Relaxed structures: BiSbTe3

In a sheet of BiSbTe3, one Te atom in 12 (next to 2 Bi and 1 Sb) was replaced by Cl, As or Se. All runs used one cell of 20 atoms, in which the atoms and the in-plane lattice relaxed.

Cl substituting for Te (next to 2 Bi and 1 Sb) in a sheet of BiSbTe3, 1 in 12, relaxed in PBE (VASP):
20
Lattice="-7.7409 4.3422 0 0 -8.6844 0 0 0 20.4633" pbc="T T F"
Te -1.338 -4.344 6.541
Te -5.133 -2.171 6.539
Te -1.338 0.002 6.541
Te -5.156 2.171 6.528
Sb -3.88 -4.316 8.109
Sb -3.88 -0.027 8.109
Bi -0.038 -6.513 8.338
Bi -0.032 -2.171 8.297
Te -2.607 -2.171 10.207
Te -6.367 -4.339 10.267
Te -6.367 -0.003 10.267
Te -2.641 -6.513 10.387
Bi -1.252 -4.37 12.154
Bi -1.252 0.028 12.154
Sb -5.141 -2.171 12.315
Sb -5.058 2.171 12.342
Cl -0.231 -2.171 13.713
Te -3.849 -4.371 13.94
Te -7.614 -2.171 13.945
Te -3.849 0.028 13.94

As substituting for Te (next to 2 Bi and 1 Sb) in a sheet of BiSbTe3, 1 in 12, relaxed in PBE (VASP):
20
Lattice="-7.5235 4.3108 0 0 -8.6217 0 0 0 20.4633" pbc="T T F"
Te -1.347 -4.313 6.427
Te -1.347 0.002 6.427
Te -4.936 -2.155 6.471
Te -4.938 2.155 6.46
Bi -0.035 -6.466 8.213
Sb -3.724 -4.337 8.194
Bi -0.021 -2.155 8.17
Sb -3.724 0.026 8.194
Te -2.533 -6.466 10.125
Te -6.24 -4.314 10.245
Te -2.532 -2.155 10.184
Te -6.24 0.003 10.245
Sb -5.028 -2.155 12.28
Bi -1.158 -4.21 12.35
Bi -1.158 -0.101 12.35
Sb -5.168 2.155 12.389
As -7.442 2.155 13.889
Te -3.843 -4.294 13.996
Te -7.408 -2.155 14.029
Te -3.843 -0.017 13.996

Se substituting for Te (next to 2 Bi and 1 Sb) in a sheet of BiSbTe3, 1 in 12, relaxed in PBE (VASP):
20
Lattice="-7.5412 4.3486 0 0 -8.6972 0 0 0 20.4633" pbc="T T F"
Te -1.305 -4.35 6.469
Te -4.963 -2.174 6.477
Te -1.305 0.001 6.469
Te -4.961 2.174 6.476
Sb -3.738 -4.345 8.129
Sb -3.738 -0.003 8.129
Bi -0.025 -6.523 8.271
Bi -0.007 -2.174 8.274
Te -2.54 -6.523 10.247
Te -2.557 -2.174 10.21
Te -6.236 -4.345 10.263
Te -6.236 -0.004 10.263
Bi -1.221 -4.327 12.216
Bi -1.221 -0.022 12.216
Sb -5.045 -2.174 12.383
Sb -5.115 2.174 12.35
Se -7.461 2.174 13.753
Te -3.835 -4.352 14.009
Te -7.488 -2.174 14.017
Te -3.835 0.003 14.009
